Computed properties of Pb2HgSnSe4 (R-3m)

This crystal was modelled from Pb2CdSnSe4 (R-3m; itself made from Pb3CdSe4 by substitution) by replacing Cd by Hg.

Method
Our DFT code relaxed the cell in HSE06, with our DFT code's soft PAW datasets, plane waves to 420 eV, Gaussian smearing of 0.1 eV. A copy was also relaxed with r2SCAN (our DFT code), the machine-learned potential PET-OMat-S and r2SCAN+rVV10 (our DFT code).

Computing times, on virtual CPUs of a shared AMD EPYC server
Method | k-points | One run
HSE06 (our DFT code) | 10×10×10 | 87 s on 16 CPUs
HSE06 (VASP) | 4×4×4 | not given
r2SCAN (our DFT code) | 11×11×11 | 2.2 min on 2 CPUs
r2SCAN+rVV10 (our DFT code) | 11×11×11 | 80 s on 2 CPUs
TASK (VASP) | 11×11×11 | not given
TPSSh (VASP) | 4×4×4 | not given
PET-OMat-S | n/a | under 1 s on 1 CPU
One run is the wall time to compute the 8-atom cell from scratch, at fixed geometry with those k-points, plus any analysis of its bands, orbitals and charges, which differs between methods. Semilocal runs correct the energies, forces and stresses of HSE06 (VASP) and TPSSh (VASP) for a coarse k-mesh, and a single run's time leaves them out.

A machine-learned potential finds that this structure, once disturbed, distorts and gains at least 21 meV per atom. Spin-orbit coupling is left out of the properties listed below, though the crystal holds Hg and Pb.

Structure
The crystal is trigonal (R-3m). Its primitive cell in POSCAR format:
Pb2HgSnSe4
1.0
2.1364 3.7004 0
-2.1364 3.7004 0
0 -2.4669 13.7975
Se Hg Sn Pb
4 1 1 2
Direct
0.8748 0.8748 0.6243
0.6295 0.6295 0.8885
0.3705 0.3705 0.1115
0.1252 0.1252 0.3757
0 0 0
0.5 0.5 0.5
0.7477 0.7477 0.2431
0.2523 0.2523 0.7569

Sn has 6 Se at 3.00 Å; Hg has 6 Se at 2.91 Å; Pb has 6 Se at 3.06 to 3.07 Å.

Properties
Property | HSE06 | r2SCAN | PET-OMat-S | r2SCAN+rVV10
Band gap (eV) | 0.50 | 0.24 | n/a | 0.19
Formation energy (eV/atom) | −0.417 | −0.459 | −0.393 | −0.469
Volume per atom (Å³) | 27.27 | 27.37 | 28.01 | 26.87
Highest TO phonon at Γ (cm⁻¹) | n/a | n/a | 141 | n/a

Stability
At 0 K, PBEsol in our DFT code finds it unstable against strain.